Relaxed structures: UPt5

The amount of Au in UPt5 was varied, by putting it in place of one Pt atom (6-fold site) in cells of 24 and 6 atoms. In each cell the atoms and the lattice relaxed.

UPt5 (F-43m), spin-polarized, relaxed in PBEsol:
{"group": "F-43m", "cell": {"a": 7.388}, "sites": [["Pt", "4c", 0.25, 0.25, 0.25], ["Pt", "16e", 0.1247, 0.1247, 0.6247], ["U", "4a", 0, 0, 0]]}

UPt5 (F-43m), spin-polarized, relaxed in LDA:
{"group": "F-43m", "cell": {"a": 7.343}, "sites": [["Pt", "4c", 0.25, 0.25, 0.25], ["Pt", "16e", 0.1247, 0.1247, 0.6247], ["U", "4a", 0, 0, 0]]}

Au substituting for Pt (6-fold site) in UPt5 (F-43m), 5% Au, spin-polarized, relaxed in PBEsol:
{"group": "R3m", "cell": {"a": 10.477, "c": 12.802}, "sites": [["Au", "3a", 0, 0, 0.6246], ["Pt", "3a", 0, 0, 0.2495], ["Pt", "9b", 0.0006, 0.5003, 0.6246], ["Pt", "9b", 0.0836, 0.1672, 0.7931], ["Pt", "9b", 0.1667, 0.0833, 0.4568], ["Pt", "9b", 0.1668, 0.3337, 0.5828], ["Pt", "18c", 0.0838, 0.4166, 0.7917], ["U", "3a", 0, 0, 0.0002], ["U", "9b", 0.0054, 0.5027, 0.001]]}

Au substituting for Pt (6-fold site) in UPt5 (F-43m), 5% Au, spin-polarized, relaxed in LDA:
{"group": "R3m", "cell": {"a": 10.412, "c": 12.722}, "sites": [["Au", "3a", 0, 0, 0.6246], ["Pt", "3a", 0, 0, 0.2496], ["Pt", "9b", 0.0006, 0.5003, 0.6246], ["Pt", "9b", 0.0836, 0.1672, 0.7931], ["Pt", "9b", 0.1666, 0.0833, 0.4569], ["Pt", "9b", 0.1668, 0.3336, 0.5829], ["Pt", "18c", 0.0838, 0.4166, 0.7917], ["U", "3a", 0, 0, 0.0002], ["U", "9b", 0.0052, 0.5026, 0.0009]]}

Au substituting for Pt (6-fold site) in UPt5 (F-43m), 20% Au, spin-polarized, relaxed in PBEsol:
6
Lattice="0 3.7341 3.7341 3.7163 0.0178 3.7163 3.7341 3.7341 0" pbc="T T T"
Pt 2.792 2.812 2.792
Pt 4.656 4.676 2.792
U 3.764 7.438 3.764
Au 4.645 2.823 4.645
Pt 2.792 4.676 4.656
Pt 5.574 5.629 5.574

Au substituting for Pt (6-fold site) in UPt5 (F-43m), 20% Au, spin-polarized, relaxed in LDA:
6
Lattice="0 3.7102 3.7102 3.6911 0.0191 3.6911 3.7102 3.7102 0" pbc="T T T"
Pt 2.774 2.794 2.774
Pt 4.626 4.646 2.774
U 3.738 7.393 3.738
Au 4.615 2.806 4.615
Pt 2.774 4.646 4.626
Pt 5.537 5.594 5.537
